Relaxed structures: PtCu

A uniaxial stress strained PtCu along [11-20]. Positive strain is tensile. The atoms and the rest of the lattice relaxed, so that the only stress is the imposed one.

PtCu (R-3m), relaxed in LDA (VASP):
{"group": "R-3m", "cell": {"a": 2.685, "c": 12.628}, "sites": [["Cu", "3b", 0, 0, 0.5], ["Pt", "3a", 0, 0, 0]]}

PtCu (R-3m), -0.5% uniaxial strain along [11-20], relaxed in r2SCAN (VASP):
{"group": "C2/m", "cell": {"a": 4.714, "b": 2.704, "c": 4.559, "beta": 110.32}, "sites": [["Cu", "2d", 0, 0.5, 0.5], ["Pt", "2a", 0, 0, 0]]}

PtCu (R-3m), -0.5% uniaxial strain along [11-20], relaxed in PBEsol (GPAW):
{"group": "C2/m", "cell": {"a": 4.686, "b": 2.687, "c": 4.551, "beta": 110.24}, "sites": [["Cu", "2d", 0, 0.5, 0.5], ["Pt", "2a", 0, 0, 0]]}

PtCu (R-3m), -0.5% uniaxial strain along [11-20], relaxed in LDA (VASP):
{"group": "C2/m", "cell": {"a": 4.66, "b": 2.672, "c": 4.496, "beta": 110.37}, "sites": [["Cu", "2d", 0, 0.5, 0.5], ["Pt", "2a", 0, 0, 0]]}

PtCu (R-3m), -1% uniaxial strain along [11-20], relaxed in r2SCAN (VASP):
{"group": "C2/m", "cell": {"a": 4.723, "b": 2.69, "c": 4.569, "beta": 110.46}, "sites": [["Cu", "2d", 0, 0.5, 0.5], ["Pt", "2a", 0, 0, 0]]}

PtCu (R-3m), -1% uniaxial strain along [11-20], relaxed in PBEsol (GPAW):
{"group": "C2/m", "cell": {"a": 4.694, "b": 2.674, "c": 4.561, "beta": 110.38}, "sites": [["Cu", "2d", 0, 0.5, 0.5], ["Pt", "2a", 0, 0, 0]]}

PtCu (R-3m), -1% uniaxial strain along [11-20], relaxed in LDA (VASP):
{"group": "C2/m", "cell": {"a": 4.668, "b": 2.658, "c": 4.507, "beta": 110.51}, "sites": [["Cu", "2d", 0, 0.5, 0.5], ["Pt", "2a", 0, 0, 0]]}

PtCu (R-3m), -1.5% uniaxial strain along [11-20], relaxed in r2SCAN (VASP):
{"group": "C2/m", "cell": {"a": 4.73, "b": 2.677, "c": 4.579, "beta": 110.58}, "sites": [["Cu", "2d", 0, 0.5, 0.5], ["Pt", "2a", 0, 0, 0]]}

PtCu (R-3m), -1.5% uniaxial strain along [11-20], relaxed in PBEsol (GPAW):
{"group": "C2/m", "cell": {"a": 4.702, "b": 2.66, "c": 4.571, "beta": 110.51}, "sites": [["Cu", "2d", 0, 0.5, 0.5], ["Pt", "2a", 0, 0, 0]]}

PtCu (R-3m), -1.5% uniaxial strain along [11-20], relaxed in LDA (VASP):
{"group": "C2/m", "cell": {"a": 4.676, "b": 2.645, "c": 4.517, "beta": 110.64}, "sites": [["Cu", "2d", 0, 0.5, 0.5], ["Pt", "2a", 0, 0, 0]]}

PtCu (R-3m), -1.5% uniaxial strain along [11-20], other dimensions held, relaxed in r2SCAN (VASP):
{"group": "C2/m", "cell": {"a": 4.707, "b": 2.677, "c": 4.548, "beta": 110.18}, "sites": [["Cu", "2d", 0, 0.5, 0.5], ["Pt", "2a", 0, 0, 0]]}

PtCu (R-3m), -1.5% uniaxial strain along [11-20], other dimensions held, relaxed in PBEsol (GPAW):
{"group": "C2/m", "cell": {"a": 4.678, "b": 2.66, "c": 4.54, "beta": 110.09}, "sites": [["Cu", "2d", 0, 0.5, 0.5], ["Pt", "2a", 0, 0, 0]]}

PtCu (R-3m), -1.5% uniaxial strain along [11-20], other dimensions held, relaxed in LDA (VASP):
{"group": "C2/m", "cell": {"a": 4.651, "b": 2.645, "c": 4.486, "beta": 110.22}, "sites": [["Cu", "2d", 0, 0.5, 0.5], ["Pt", "2a", 0, 0, 0]]}
